AgCuZnSnTe4 (I-4)

AgCuZnSnTe4 was modelled from AgCuZnGeTe4 (I-4) by replacing Ge by Sn.

The DFT code relaxed the cell in r2SCAN, with the DFT code's soft PAW datasets, plane waves to 500 eV, Gaussian smearing of 0.1 eV. That geometry also served for the hybrid HSE06.

Computing times, on virtual CPUs of a shared AMD EPYC server
Method | k-points | One run
r2SCAN | 9×9×9 | 2.9 min on 2 CPUs
HISS | 5×5×5 | 56 s on 6 CPUs
HSE06 | 9×9×9 | 1.8 min on 16 CPUs
One run is the wall time to compute the 8-atom cell from scratch, at fixed geometry with those k-points, plus any analysis of its bands, orbitals and charges, which differs between methods.

Spin-orbit coupling is left out of the properties listed below, though the crystal holds Te. For the thermal conductivity, force constants were fitted to randomly displaced supercells, with k-meshes of their own, for the phonons' Boltzmann equation with three-phonon, four-phonon and isotope scattering. The crystal is perfect, ordered and at its 0 K volume, and conduction and scattering by electrons are left out. With r2SCAN or PBEsol, half of about 90 measured crystals came within a fifth and nine in ten within a factor of 2, not counting the softest and most anharmonic, for which no value is given. Where a gap was too narrow for Born charges, long-range dipole forces are left out, which in tests changed a value by up to about 10%. A random alloy can conduct several times less than an ordered one, and tens of times less if its masses differ widely. A learned potential lacks long-range dipole forces, and is typically 10 to 25% from DFT.

The crystal is tetragonal (I-4). Its primitive cell in fractional coordinates:
a, b, c = 7.646, 7.646, 7.646 Å; α, β, γ = 131.88°, 131.88°, 70.43°
Cu 0.5 0.5 0
Zn 0.25 0.75 0.5
Sn 0.75 0.25 0.5
Ag 0 0 0
Te 0.3735 0.8465 0.9809
Te 0.1535 0.1344 0.527
Te 0.8656 0.3927 0.0191
Te 0.6073 0.6265 0.473

At 0 K, r2SCAN finds no imaginary vibration at the zone centre.

Band gap (eV): r2SCAN gives 0.00, HSE06 gives 0.42
Formation energy (eV/atom): r2SCAN gives −0.264
Volume per atom (Å³): r2SCAN gives 30.36
Mean lattice thermal conductivity at 300 K (W/(m K)): r2SCAN gives 3.34

It has no band gap in r2SCAN. The hybrid HISS in a DFT program disagrees on the band gap, giving 0.69 eV.